Relaxed structures: Fe5Pt3Ni2

Biaxial strain was applied to Fe5Pt3Ni2 in the (100) plane. Positive strain is tensile. Indices refer to the conventional cell of the ordered crystal (P4/mmm). The atoms and the rest of the lattice relaxed, so that the only stress is the imposed one.

Fe5Pt3Ni2 (P4/mmm), -1.5% biaxial strain in the (100) plane, spin-polarized, relaxed in PBEsol (VASP):
{"group": "Pmmm", "cell": {"a": 2.592, "b": 2.659, "c": 17.683}, "sites": [["Fe", "1a", 0, 0, 0], ["Fe", "2q", 0, 0, 0.1827], ["Fe", "2q", 0, 0, 0.3942], ["Ni", "2t", 0.5, 0.5, 0.0908], ["Pt", "1h", 0.5, 0.5, 0.5], ["Pt", "2t", 0.5, 0.5, 0.2883]]}

Fe5Pt3Ni2 (P4/mmm), -3% biaxial strain in the (100) plane, spin-polarized, relaxed in PBEsol (VASP):
{"group": "Pmmm", "cell": {"a": 2.552, "b": 2.696, "c": 17.413}, "sites": [["Fe", "1a", 0, 0, 0], ["Fe", "2q", 0, 0, 0.1817], ["Fe", "2q", 0, 0, 0.3939], ["Ni", "2t", 0.5, 0.5, 0.0902], ["Pt", "1h", 0.5, 0.5, 0.5], ["Pt", "2t", 0.5, 0.5, 0.2876]]}

Fe5Pt3Ni2 (P4/mmm), -4.5% biaxial strain in the (100) plane, spin-polarized, relaxed in PBEsol (VASP):
{"group": "Pmmm", "cell": {"a": 2.513, "b": 2.746, "c": 17.144}, "sites": [["Fe", "1a", 0, 0, 0], ["Fe", "2q", 0, 0, 0.1804], ["Fe", "2q", 0, 0, 0.3934], ["Ni", "2t", 0.5, 0.5, 0.0893], ["Pt", "1h", 0.5, 0.5, 0.5], ["Pt", "2t", 0.5, 0.5, 0.2867]]}

Fe5Pt3Ni2 (P4/mmm), -4.5% biaxial strain in the (100) plane, other dimensions held, spin-polarized, relaxed in PBEsol (VASP):
{"group": "Pmmm", "cell": {"a": 2.513, "b": 2.631, "c": 17.144}, "sites": [["Fe", "1a", 0, 0, 0], ["Fe", "2q", 0, 0, 0.1811], ["Fe", "2q", 0, 0, 0.3937], ["Ni", "2t", 0.5, 0.5, 0.0901], ["Pt", "1h", 0.5, 0.5, 0.5], ["Pt", "2t", 0.5, 0.5, 0.2873]]}
